Computed properties of Zr3O2Se3Te (Cm)

Zr3O2Se3Te was built from Zr3S2Se3Te (Cm; itself made from ZrSe2 by substitution) by replacing S by O.

The geometry is from r2SCAN+D3(BJ) (VASP, 520 eV cutoff) under symmetry constraints. Single-point runs followed with the hybrid HSE06+D3(BJ) (VASP).

Computing times, on virtual CPUs of a shared Intel Xeon server
Method | k-points | One run
r2SCAN+D3(BJ) (VASP) | 9×9×4 | not given
r2SCAN+D3(BJ) (GPAW) | 9×9×4 | 36 min on 8 CPUs
MS-B86bl (VASP) | 9×9×4 | not given
HSE06+D3(BJ) (VASP) | 8×8×4 | not given
One run is the wall time to compute the 9-atom cell from scratch, at fixed geometry with those k-points, plus any analysis of its bands, orbitals and charges, which differs between methods. HSE06+D3(BJ) (VASP) takes its exact exchange from every second k-point along each axis.

HSE06+D3(BJ) tends to make a metal's bands too wide and its moments too large, so a GGA is often nearer to measurement. The density of states is a broadened average over interpolated bands, and can be 20% or more from the value at the Fermi level itself.

Monoclinic, Cm (No. 8), with a = 15.075 Å, b = 3.527 Å, c = 8.764 Å, β = 110.1°
O 2a (0.5865, 0, 0.071), 2a (0.4062, 0, 0.932)
Se 2a (0.7088, 0, 0.656), 2a (0.0191, 0, 0.320), 2a (0.9809, 0, 0.691)
Zr 2a (0.9993, 0, 0.003), 2a (0.3452, 0, 0.688), 2a (0.6510, 0, 0.321)
Te 2a (0.3030, 0, 0.319)

Property | r2SCAN+D3(BJ) | HSE06+D3(BJ)
Formation energy (eV/atom) | −2.050 | n/a
Volume per atom (Å³) | 24.31 | n/a
Density of states within 0.4 eV of E_F (states/eV per atom) | 0.18 | 0.08

It has no band gap in r2SCAN+D3(BJ), and the states at the Fermi level are mainly Zr d. It has none in HSE06+D3(BJ) either.